Relaxed structures: BaIrO3

In BaIrO3, one Ir atom in 6 (site 3 of 4) was replaced by In or Sb. All runs used one cell of 30 atoms, in which the atoms and the lattice relaxed.

BaIrO3 (C2/m), spin-polarized, relaxed in r2SCAN:
{"group": "C2/m", "cell": {"a": 10.029, "b": 5.758, "c": 15.153, "beta": 104.06}, "sites": [["Ba", "4i", 0.133, 0, 0.4289], ["Ba", "4i", 0.1501, 0.5, 0.92], ["Ba", "4i", 0.2243, 0.5, 0.2554], ["Ir", "2a", 0, 0, 0], ["Ir", "2d", 0, 0.5, 0.5], ["Ir", "4i", 0.0314, 0, 0.1796], ["Ir", "4i", 0.0826, 0.5, 0.6724], ["O", "4i", 0.1125, 0.5, 0.4047], ["O", "4i", 0.1404, 0, 0.924], ["O", "4i", 0.2091, 0, 0.2757], ["O", "8j", 0.0539, 0.2551, 0.7604], ["O", "8j", 0.095, 0.2267, 0.0986], ["O", "8j", 0.1152, 0.2589, 0.5825]]}

In substituting for Ir (site 3 of 4) in BaIrO3 (C2/m), 1 in 6, spin-polarized, relaxed in r2SCAN:
30
Lattice="0 -5.8157 0 -5.0407 2.9078 -0.0123 -1.5631 2.9078 -14.8168" pbc="T T T"
O -3.228 2.908 -13.823
Ba -3.386 0 -13.593
O -5.964 1.35 -13.609
O -5.964 4.465 -13.609
In -1.821 -2.908 -12.096
O -2.932 -1.361 -11.202
O -2.932 1.361 -11.202
Ba -5.204 2.908 -11
O -5.321 0 -10.72
Ir -3.512 0 -9.883
O -1.789 0 -8.782
O -4.151 -1.419 -8.563
O -4.151 1.419 -8.563
Ba -1.676 -2.908 -8.44
Ir -3.285 0 -7.412
Ba -4.881 2.908 -6.349
O -2.435 -1.363 -6.177
O -2.435 1.363 -6.177
O -4.722 0 -5.971
Ir -3.073 0 -4.819
O -1.18 0 -4.068
Ba -1.406 -2.908 -3.733
O -3.707 -1.441 -3.572
O -3.707 1.441 -3.572
Ir -4.779 2.908 -2.698
O -0.662 -4.5 -1.516
O -0.662 -1.316 -1.516
O -3.411 -2.908 -1.215
Ba -3.352 0 -1.066
Ir -0.026 0 -0.077

In substituting for Ir (site 3 of 4) in BaIrO3 (C2/m), 1 in 6, spin-polarized, relaxed in PBEsol (doubtful):
30
Lattice="0 -5.7481 0 -5.0006 2.8741 0.0001 -1.5141 2.8741 -14.8076" pbc="T T T"
O -3.2 2.874 -13.838
Ba -3.359 0 -13.59
O -5.905 1.346 -13.576
O -5.905 4.402 -13.576
In -1.846 -2.874 -12.092
O -3.017 -1.342 -11.226
O -3.017 1.342 -11.226
Ba -5.216 2.874 -11
O -5.368 0 -10.629
Ir -3.53 0 -9.877
O -1.802 0 -8.804
O -4.114 -1.41 -8.534
O -4.114 1.41 -8.534
Ba -1.668 -2.874 -8.397
Ir -3.245 0 -7.383
Ba -4.807 2.874 -6.354
O -2.373 -1.363 -6.171
O -2.373 1.363 -6.171
O -4.649 0 -5.923
Ir -2.98 0 -4.803
O -1.058 0 -4.116
Ba -1.316 -2.874 -3.732
O -3.545 -1.421 -3.53
O -3.545 1.421 -3.53
Ir -4.652 2.874 -2.702
O -0.596 -4.453 -1.542
O -0.596 -1.295 -1.542
O -3.337 -2.874 -1.184
Ba -3.313 0 -1.046
Ir -0.015 0 -0.08

Sb substituting for Ir (site 3 of 4) in BaIrO3 (C2/m), 1 in 6, spin-polarized, relaxed in r2SCAN:
30
Lattice="0 -5.7806 0 -5.0162 2.8903 0.0668 -1.3214 2.8903 -14.8639" pbc="T T T"
Ba -3.157 0 -13.699
O -2.995 2.89 -13.704
O -5.792 1.295 -13.3
O -5.792 4.486 -13.3
Sb -1.702 -2.89 -12.127
O -2.747 -1.431 -11.281
O -2.747 1.431 -11.281
Ba -5.06 2.89 -10.849
O -5.316 0 -10.69
Ir -3.373 0 -9.909
O -1.686 0 -8.779
O -4.021 -1.398 -8.596
O -4.021 1.398 -8.596
Ba -1.545 -2.89 -8.359
Ir -3.174 0 -7.381
Ba -4.754 2.89 -6.326
O -2.32 -1.401 -6.184
O -2.32 1.401 -6.184
O -4.657 0 -5.974
Ir -2.962 0 -4.861
O -1.05 0 -4.159
Ba -1.286 -2.89 -3.813
O -3.561 -1.395 -3.546
O -3.561 1.395 -3.546
Ir -4.638 2.89 -2.697
O -0.536 -4.514 -1.541
O -0.536 -1.267 -1.541
Ba -3.213 0 -1.177
O -3.368 -2.89 -1.14
Ir -0.003 0 -0.019

Sb substituting for Ir (site 3 of 4) in BaIrO3 (C2/m), 1 in 6, spin-polarized, relaxed in PBEsol:
30
Lattice="0 -5.7175 0 -4.9706 2.8588 0.0738 -1.2886 2.8588 -14.8729" pbc="T T T"
O -2.97 2.859 -13.762
Ba -3.127 0 -13.714
O -5.737 1.288 -13.322
O -5.737 4.429 -13.322
Sb -1.709 -2.859 -12.135
O -2.805 -1.393 -11.317
O -2.805 1.393 -11.317
Ba -5.039 2.859 -10.803
O -5.312 0 -10.628
Ir -3.364 0 -9.918
O -1.678 0 -8.791
O -3.979 -1.396 -8.589
O -3.979 1.396 -8.589
Ba -1.52 -2.859 -8.326
Ir -3.138 0 -7.377
Ba -4.687 2.859 -6.332
O -2.284 -1.396 -6.183
O -2.284 1.396 -6.183
O -4.59 0 -5.949
Ir -2.894 0 -4.845
O -0.973 0 -4.199
Ba -1.221 -2.859 -3.806
O -3.443 -1.387 -3.529
O -3.443 1.387 -3.529
Ir -4.55 2.859 -2.693
O -0.511 -4.463 -1.551
O -0.511 -1.255 -1.551
Ba -3.16 0 -1.192
O -3.307 -2.859 -1.11
Ir -4.972 2.859 0.049
